Relaxed structures: HfTaN2

Films of HfTaN2 with (11-20) faces were cut to different thicknesses. Each has the bulk's composition, and bare surfaces. The in-plane lattice was held at the bulk's, and all atoms relaxed.

The (11-20) surface of HfTaN2 (P-6m2), 4.6 Å film, relaxed in PBE (VASP):
12
Lattice="5.5726 0 0 0 5.2706 0 0 0 16.0446" pbc="T T F"
Hf 2.786 0.613 6.538
Ta 0 2.938 6.645
N 1.359 4.381 6.576
N 4.214 4.381 6.576
Ta 0 0.14 8.022
N 1.391 1.724 8.022
N 4.181 1.724 8.022
Hf 2.786 3.408 8.022
Ta 0 2.938 9.4
Hf 2.786 0.613 9.507
N 1.359 4.381 9.469
N 4.214 4.381 9.469

The (11-20) surface of HfTaN2 (P-6m2), 6.1 Å film, relaxed in PBE (VASP):
16
Lattice="5.5726 0 0 0 5.2706 0 0 0 17.5668" pbc="T T F"
Hf 2.786 0.621 6.523
Ta 0 2.91 6.646
N 1.352 4.388 6.584
N 4.22 4.388 6.584
Ta 0 0.081 8.008
N 1.361 1.748 7.95
N 4.211 1.748 7.95
Hf 2.786 3.441 7.99
Hf 2.786 0.806 9.576
Ta 0 2.716 9.559
N 1.361 4.384 9.616
N 4.211 4.384 9.616
Ta 0 0.275 10.921
N 1.352 1.752 10.983
N 4.22 1.752 10.983
Hf 2.786 3.257 11.044

The (11-20) surface of HfTaN2 (P-6m2), 7.6 Å film, relaxed in PBE (VASP):
20
Lattice="5.5726 0 0 0 5.2706 0 0 0 19.0891" pbc="T T F"
Hf 2.786 0.63 6.504
Ta 0 2.894 6.63
N 1.343 4.397 6.588
N 4.23 4.397 6.588
Ta 0 0.07 8.035
N 1.355 1.756 7.967
N 4.217 1.756 7.967
Hf 2.786 3.455 7.956
Hf 2.786 0.798 9.545
Ta 0 2.666 9.545
N 1.349 4.39 9.545
N 4.223 4.39 9.545
Ta 0 0.07 11.054
N 1.355 1.756 11.123
N 4.217 1.756 11.123
Hf 2.786 3.455 11.134
Ta 0 2.894 12.46
N 1.343 4.397 12.501
N 4.23 4.397 12.501
Hf 2.786 0.63 12.586

The (11-20) surface of HfTaN2 (P-6m2), 9.1 Å film, relaxed in PBE (VASP):
24
Lattice="5.5726 0 0 0 5.2706 0 0 0 20.6114" pbc="T T F"
Hf 2.786 0.622 6.491
Ta 0 2.887 6.643
N 1.347 4.39 6.575
N 4.226 4.39 6.575
Ta 0 0.063 8.025
N 1.359 1.757 7.97
N 4.214 1.757 7.97
Hf 2.786 3.465 7.959
Hf 2.786 0.835 9.509
Ta 0 2.66 9.558
N 1.35 4.399 9.558
N 4.223 4.399 9.558
Ta 0 0.024 11.054
N 1.35 1.764 11.053
N 4.223 1.764 11.053
Hf 2.786 3.47 11.103
Ta 0 2.698 12.586
N 1.359 4.392 12.641
N 4.214 4.392 12.641
Hf 2.786 0.829 12.652
Ta 0 0.252 13.969
N 1.347 1.755 14.037
N 4.226 1.755 14.037
Hf 2.786 3.258 14.12
